Relaxed structures: Sr2BiNbO6

In Sr2BiNbO6, every Sr atom was replaced by Ca, Sn or Pb. Each began in the structure of Sr2BiNbO6, and the atoms and the lattice relaxed within its symmetry.

Sr2BiNbO6 (Amm2), relaxed in AM05 (SIESTA):
{"group": "Amm2", "cell": {"a": 7.741, "b": 6.181, "c": 9.679}, "sites": [["Bi", "2b", 0.5, 0, 0.5223], ["Nb", "2a", 0, 0, 0.5486], ["O", "4c", 0.2001, 0, 0.441], ["O", "4d", 0, 0.2477, 0.6546], ["O", "4e", 0.5, 0.2413, 0.1596], ["Sr", "4c", 0.2526, 0, 0.1893]]}

Ca2BiNbO6 (Amm2), relaxed in AM05 (SIESTA):
{"group": "Amm2", "cell": {"a": 7.406, "b": 6.007, "c": 9.516}, "sites": [["Bi", "2b", 0.5, 0, 0.5283], ["Ca", "4c", 0.2544, 0, 0.192], ["Nb", "2a", 0, 0, 0.5452], ["O", "4c", 0.2024, 0, 0.43], ["O", "4d", 0, 0.2432, 0.1519], ["O", "4e", 0.5, 0.2316, 0.1692]]}

Sn2BiNbO6 (Amm2), unstable to distortion according to a learned potential, relaxed in PBEsol (our DFT code):
{"group": "Amm2", "cell": {"a": 7.927, "b": 6.518, "c": 6.337}, "sites": [["Bi", "2b", 0.5, 0, 0.5402], ["Nb", "2a", 0, 0, 0.541], ["O", "4c", 0.2256, 0, 0.4217], ["O", "4d", 0, 0.225, 0.709], ["O", "4e", 0.5, 0.1921, 0.212], ["Sn", "4c", 0.2813, 0, 0.0965]]}

Sn2BiNbO6 (Amm2), unstable to distortion according to a learned potential, relaxed in r2SCAN+rVV10 (our DFT code):
{"group": "Amm2", "cell": {"a": 7.931, "b": 6.612, "c": 6.16}, "sites": [["Bi", "2b", 0.5, 0, 0.5483], ["Nb", "2a", 0, 0, 0.5423], ["O", "4c", 0.2275, 0, 0.4203], ["O", "4d", 0, 0.222, 0.7142], ["O", "4e", 0.5, 0.1872, 0.2097], ["Sn", "4c", 0.2855, 0, 0.0905]]}

Sn2BiNbO6 (Amm2), unstable to distortion according to a learned potential, relaxed in AM05 (SIESTA):
{"group": "Amm2", "cell": {"a": 7.958, "b": 6.462, "c": 6.62}, "sites": [["Bi", "2b", 0.5, 0, 0.5312], ["Nb", "2a", 0, 0, 0.5414], ["O", "4c", 0.2223, 0, 0.423], ["O", "4d", 0, 0.2277, 0.7029], ["O", "4e", 0.5, 0.1975, 0.2145], ["Sn", "4c", 0.2762, 0, 0.1032]]}

Pb2BiNbO6 (Amm2), unstable to distortion according to a learned potential, relaxed in AM05 (SIESTA):
{"group": "Amm2", "cell": {"a": 8.057, "b": 6.354, "c": 6.774}, "sites": [["Bi", "2b", 0.5, 0, 0.5154], ["Nb", "2a", 0, 0, 0.5465], ["O", "4c", 0.2176, 0, 0.4336], ["O", "4d", 0, 0.2323, 0.7066], ["O", "4e", 0.5, 0.2113, 0.2136], ["Pb", "4c", 0.2652, 0, 0.0952]]}

Ca2BiNbO6 (Amm2), held on the lattice of Sr2BiNbO6, relaxed in r2SCAN (our DFT code):
{"group": "Amm2", "cell": {"a": 7.739, "b": 6.125, "c": 9.727}, "sites": [["Bi", "2b", 0.5, 0, 0.53], ["Ca", "4c", 0.2548, 0, 0.1969], ["Nb", "2a", 0, 0, 0.5442], ["O", "4c", 0.1998, 0, 0.4355], ["O", "4d", 0, 0.2469, 0.1486], ["O", "4e", 0.5, 0.2355, 0.1619]]}

Ca2BiNbO6 (Amm2), held on the lattice of Sr2BiNbO6, relaxed in PBEsol (our DFT code):
{"group": "Amm2", "cell": {"a": 7.672, "b": 6.102, "c": 9.769}, "sites": [["Bi", "2b", 0.5, 0, 0.5325], ["Ca", "4c", 0.2553, 0, 0.1977], ["Nb", "2a", 0, 0, 0.5426], ["O", "4c", 0.2013, 0, 0.4341], ["O", "4d", 0, 0.2468, 0.147], ["O", "4e", 0.5, 0.2325, 0.1636]]}

Ca2BiNbO6 (Amm2), held on the lattice of Sr2BiNbO6, relaxed in r2SCAN+rVV10 (our DFT code):
{"group": "Amm2", "cell": {"a": 7.765, "b": 6.119, "c": 9.435}, "sites": [["Bi", "2b", 0.5, 0, 0.5259], ["Ca", "4c", 0.2552, 0, 0.193], ["Nb", "2a", 0, 0, 0.5464], ["O", "4c", 0.2005, 0, 0.4362], ["O", "4d", 0, 0.2458, 0.1527], ["O", "4e", 0.5, 0.2352, 0.1618]]}

Ca2BiNbO6 (Amm2), held on the lattice of Sr2BiNbO6, relaxed in AM05 (SIESTA):
{"group": "Amm2", "cell": {"a": 7.741, "b": 6.181, "c": 9.679}, "sites": [["Bi", "2b", 0.5, 0, 0.534], ["Ca", "4c", 0.2556, 0, 0.1953], ["Nb", "2a", 0, 0, 0.542], ["O", "4c", 0.2012, 0, 0.4333], ["O", "4d", 0, 0.2486, 0.1469], ["O", "4e", 0.5, 0.2283, 0.1664]]}
